Relaxed structures: InGaSe2

In InGaSe2, one In atom in 8 was replaced by Zn, Cd or Pb. All runs used one cell of 32 atoms, in which the atoms and the lattice relaxed.

InGaSe2 (P-3m1), relaxed in PBE+D3(BJ) (VASP):
{"group": "P-3m1", "cell": {"a": 3.892, "c": 16.509}, "sites": [["Ga", "2d", "1/3", "2/3", 0.3349], ["In", "2d", "1/3", "2/3", 0.1762], ["Se", "2d", "1/3", "2/3", 0.5964], ["Se", "2d", "1/3", "2/3", 0.9064]]}

InGaSe2 (P-3m1), relaxed in r2SCAN+D3(BJ) (GPAW):
{"group": "P-3m1", "cell": {"a": 3.877, "c": 16.653}, "sites": [["Ga", "2d", "1/3", "2/3", 0.334], ["In", "2d", "1/3", "2/3", 0.1778], ["Se", "2d", "1/3", "2/3", 0.5991], ["Se", "2d", "1/3", "2/3", 0.9027]]}

Zn substituting for In in InGaSe2 (P-3m1), 1 in 8, spin-polarized, relaxed in PBE+D3(BJ) (VASP):
{"group": "P3m1", "cell": {"a": 7.798, "c": 16.135}, "sites": [["Ga", "1a", 0, 0, 0.321], ["Ga", "1c", "2/3", "1/3", 0.6638], ["Ga", "3d", 0.0023, 0.5012, 0.3368], ["Ga", "3d", 0.1666, 0.3331, 0.6639], ["In", "1c", "2/3", "1/3", 0.8266], ["In", "3d", 0.0019, 0.5009, 0.1745], ["In", "3d", 0.1666, 0.3333, 0.8265], ["Se", "1a", 0, 0, 0.5942], ["Se", "1a", 0, 0, 0.9103], ["Se", "1c", "2/3", "1/3", 0.0926], ["Se", "1c", "2/3", "1/3", 0.405], ["Se", "3d", 0.0003, 0.5001, 0.5943], ["Se", "3d", 0.0003, 0.5002, 0.9103], ["Se", "3d", 0.1609, 0.3217, 0.0971], ["Se", "3d", 0.1639, 0.3278, 0.4027], ["Zn", "1a", 0, 0, 0.1684]]}

Cd substituting for In in InGaSe2 (P-3m1), 1 in 8, spin-polarized, relaxed in PBE+D3(BJ) (VASP):
{"group": "P3m1", "cell": {"a": 7.826, "c": 16.194}, "sites": [["Cd", "1a", 0, 0, 0.1749], ["Ga", "1a", 0, 0, 0.3335], ["Ga", "1c", "2/3", "1/3", 0.6637], ["Ga", "3d", 0.004, 0.502, 0.3357], ["Ga", "3d", 0.1668, 0.3335, 0.664], ["In", "1c", "2/3", "1/3", 0.826], ["In", "3d", 0.0067, 0.5034, 0.1731], ["In", "3d", 0.1667, 0.3334, 0.8261], ["Se", "1a", 0, 0, 0.5952], ["Se", "1a", 0, 0, 0.9089], ["Se", "1c", "2/3", "1/3", 0.0956], ["Se", "1c", "2/3", "1/3", 0.4023], ["Se", "3d", 0.0001, 0.5001, 0.5948], ["Se", "3d", 0.1668, 0.3335, 0.0914], ["Se", "3d", 0.1671, 0.3342, 0.406], ["Se", "3d", 0.5, 0.0001, 0.9089]]}

Pb substituting for In in InGaSe2 (P-3m1), 1 in 8, spin-polarized, relaxed in PBE+D3(BJ) (VASP):
{"group": "P3m1", "cell": {"a": 7.834, "c": 16.48}, "sites": [["Ga", "1a", 0, 0, 0.3534], ["Ga", "1c", "2/3", "1/3", 0.6641], ["Ga", "3d", 0.0006, 0.5003, 0.3349], ["Ga", "3d", 0.167, 0.334, 0.6639], ["In", "1c", "2/3", "1/3", 0.8234], ["In", "3d", 0.0023, 0.5011, 0.1749], ["In", "3d", 0.1668, 0.3337, 0.8233], ["Pb", "1a", 0, 0, 0.178], ["Se", "1a", 0, 0, 0.5962], ["Se", "1a", 0, 0, 0.9053], ["Se", "1c", "2/3", "1/3", 0.0943], ["Se", "1c", "2/3", "1/3", 0.4018], ["Se", "3d", 0.1714, 0.3428, 0.0885], ["Se", "3d", 0.1737, 0.3474, 0.4076], ["Se", "3d", 0.5001, 0.0002, 0.9056], ["Se", "3d", 0.5002, 0.0003, 0.5958]]}

Pb substituting for In in InGaSe2 (P-3m1), 1 in 8, spin-polarized, relaxed in r2SCAN+D3(BJ) (GPAW):
{"group": "P3m1", "cell": {"a": 7.796, "c": 16.675}, "sites": [["Ga", "1a", 0, 0, 0.3499], ["Ga", "1c", "2/3", "1/3", 0.6654], ["Ga", "3d", 0.0027, 0.5013, 0.3343], ["Ga", "3d", 0.1669, 0.3339, 0.6652], ["In", "1c", "2/3", "1/3", 0.8216], ["In", "3d", 0.004, 0.502, 0.1771], ["In", "3d", 0.1668, 0.3336, 0.8216], ["Pb", "1a", 0, 0, 0.1774], ["Se", "1a", 0, 0, 0.5993], ["Se", "1a", 0, 0, 0.9013], ["Se", "1c", "2/3", "1/3", 0.0999], ["Se", "1c", "2/3", "1/3", 0.3982], ["Se", "3d", 0.1727, 0.3455, 0.0917], ["Se", "3d", 0.1731, 0.3463, 0.4052], ["Se", "3d", 0.5001, 0.0002, 0.9015], ["Se", "3d", 0.5002, 0.0003, 0.599]]}
